Relaxed structures: Ru2Co

Films of Ru2Co with (0001) faces were cut to different thicknesses. Each has the bulk's composition, and bare surfaces. Indices refer to the conventional cell of the ordered crystal (P-3m1). On the cubic axes of the simpler crystal in which Co and Ru aren't told apart, (0001) is of the type {111}. The in-plane lattice was held at the bulk's, and all atoms relaxed.

Ru2Co (P-3m1), spin-polarized, relaxed in PBEsol (VASP):
{"group": "P-3m1", "cell": {"a": 2.619, "c": 6.281}, "sites": [["Co", "1a", 0, 0, 0], ["Ru", "2d", "1/3", "2/3", 0.6719]]}

Ru2Co (P-3m1), spin-polarized, relaxed in LDA (our DFT code):
{"group": "P-3m1", "cell": {"a": 2.599, "c": 6.233}, "sites": [["Co", "1a", 0, 0, 0], ["Ru", "2d", "1/3", "2/3", 0.6728]]}

The (0001) surface of Ru2Co (P-3m1), 6.3 Å film, spin-polarized, relaxed in PBEsol (VASP):
3
Lattice="2.6186 0 0 -1.3093 2.2678 0 0 0 17.1273" pbc="T T F"
Ru 0 1.512 6.582
Co 0 0 8.564
Ru 1.309 0.756 10.545

The (0001) surface of Ru2Co (P-3m1), 6.3 Å film, spin-polarized, relaxed in LDA (our DFT code):
3
Lattice="2.5986 0 0 -1.2993 2.2504 0 0 0 17.1273" pbc="T T F"
Ru 0 1.5 6.599
Co 0 0 8.564
Ru 1.299 0.75 10.528

The (0001) surface of Ru2Co (P-3m1), 6.3 Å film, spin-polarized, relaxed in r2SCAN (our DFT code) (doubtful):
3
Lattice="2.6512 0 0 -1.3256 2.296 0 0 0 17.1273" pbc="T T F"
Ru 0 1.531 6.546
Co 0 0 8.564
Ru 1.326 0.765 10.581

The (0001) surface of Ru2Co (P-3m1), 12.6 Å film, spin-polarized, relaxed in PBEsol (VASP):
6
Lattice="2.6186 0 0 -1.3093 2.2678 0 0 0 23.4178" pbc="T T F"
Ru 0 1.512 6.577
Co 0 0 8.551
Ru 1.309 0.756 10.623
Ru 0 1.512 12.795
Co 0 0 14.867
Ru 1.309 0.756 16.841

The (0001) surface of Ru2Co (P-3m1), 12.6 Å film, spin-polarized, relaxed in LDA (our DFT code) (doubtful):
6
Lattice="2.5986 0 0 -1.2993 2.2504 0 0 0 23.4178" pbc="T T F"
Ru 0 1.5 6.621
Co 0 0 8.578
Ru 1.299 0.75 10.622
Ru 0 1.5 12.795
Co 0 0 14.84
Ru 1.299 0.75 16.797

The (0001) surface of Ru2Co (P-3m1), 12.6 Å film, spin-polarized, relaxed in r2SCAN (our DFT code) (doubtful):
6
Lattice="2.6512 0 0 -1.3256 2.296 0 0 0 23.4178" pbc="T T F"
Ru 0 1.531 6.49
Co 0 0 8.501
Ru 1.326 0.765 10.646
Ru 0 1.531 12.772
Co 0 0 14.917
Ru 1.326 0.765 16.928

The (0001) surface of Ru2Co (P-3m1), 18.9 Å film, spin-polarized, relaxed in PBEsol (VASP):
9
Lattice="2.6186 0 0 -1.3093 2.2678 0 0 0 29.7083" pbc="T T F"
Ru 0 1.512 6.573
Co 0 0 8.545
Ru 1.309 0.756 10.631
Ru 0 1.512 12.793
Co 0 0 14.854
Ru 1.309 0.756 16.915
Ru 0 1.512 19.077
Co 0 0 21.163
Ru 1.309 0.756 23.135

The (0001) surface of Ru2Co (P-3m1), 18.9 Å film, spin-polarized, relaxed in LDA (our DFT code) (doubtful):
9
Lattice="2.5986 0 0 -1.2993 2.2504 0 0 0 29.7083" pbc="T T F"
Ru 0 1.5 6.646
Co 0 0 8.601
Ru 1.299 0.75 10.659
Ru 0 1.5 12.818
Co 0 0 14.854
Ru 1.299 0.75 16.891
Ru 0 1.5 19.05
Co 0 0 21.108
Ru 1.299 0.75 23.062

The (0001) surface of Ru2Co (P-3m1), 18.9 Å film, spin-polarized, relaxed in r2SCAN (our DFT code) (doubtful):
9
Lattice="2.6512 0 0 -1.3256 2.296 0 0 0 29.7083" pbc="T T F"
Ru 0 1.531 6.458
Co 0 0 8.467
Ru 1.326 0.765 10.606
Ru 0 1.531 12.742
Co 0 0 14.854
Ru 1.326 0.765 16.966
Ru 0 1.531 19.102
Co 0 0 21.241
Ru 1.326 0.765 23.251
